Triclinic Co2Cu2Ni from first principles

This crystal was derived from Co4Ni (I4/m) by replacing 50% of the Co by Cu in an ordered pattern, then rearranging the Cu and Co atoms into a pattern of space group P-1.

Method
We optimised the atoms and lattice with plane-wave PBEsol, keeping the symmetry. We then ran the hybrid HSE06 on the result. For comparison we relaxed it with the machine-learned potential MACE-MPA-0.

Computing times, on virtual CPUs of a shared AMD EPYC server
Method | k-points | One run
PBEsol | 7×7×5 | 2 min on 2 CPUs
r2SCAN | 7×7×5 | 1.8 min on 2 CPUs
HSE06 | 7×7×5 | 3.1 min on 12 CPUs
MACE-MPA-0 | n/a | under 1 s on 1 CPU
PBEsol+DMFT (w2dynamics) | 8×8×6 | not given
One run is the wall time to compute the 10-atom cell from scratch, at fixed geometry with those k-points, plus any analysis of its bands, orbitals and charges, which differs between methods. DMFT's k-points and times are for primitive cells, which can have fewer atoms, and one run covers its bands and all the iterations of its loop.

HSE06 tends to make a metal's bands too wide and its moments too large, so a GGA is often nearer to measurement. Bulk Co2Cu2Ni (P-1 order with 61% unlike pairs) was computed with parallel spins. At its relaxed geometry under PBEsol, the lower of two antiparallel starts ends about 35 meV per magnetic atom higher, and no other order was tried.

Structure
The crystal is triclinic (P-1). Its primitive cell in extended XYZ format, in Å:
10
Lattice="-2.7416 -2.7789 -1.7482 2.8367 -2.7558 -1.7596 -2.756 -2.7581 5.2339" pbc="T T T"
Cu -3.284 -4.419 3.486
Cu 0.616 -3.863 1.731
Cu -1.587 -4.973 -1.755
Cu -1.067 -3.33 -0.01
Co -0.563 -1.659 1.775
Co 0.65 -3.865 -1.791
Co -1.628 -4.975 1.775
Co -1.04 -3.307 3.442
Ni 2.815 -2.748 -1.749
Ni -2.727 -2.776 1.732

Properties
Method | Formation energy (eV/atom) | Spin moment per atom (μB) | Volume per atom (Å³) | Bulk modulus (GPa)
PBEsol | 0.102 | 0.76 | 10.76 | 205
HSE06 | n/a | 0.94 | n/a | n/a
MACE-MPA-0 | 0.097 | n/a | 11.33 | 173

It has no band gap in PBEsol, and the states at the Fermi level are mainly Co d. It has none in HSE06 either. Dynamical mean-field theory (PBEsol+DMFT in w2dynamics; U = 7.3 eV and J = 0.88 eV on Co d; U = 8.5 eV and J = 0.93 eV on Ni d) describes the paramagnet at 600 K. Such results depend on U and J. The paramagnet is a metal whose quasiparticles are damped, so its mass enhancement is rough. It has a mass enhancement of 2.6 and unscreened d moments of up to 1.1 μB.

Stability
At 0 K, PBEsol finds no imaginary vibration at the zone centre. In PBEsol it is unstable against its elements.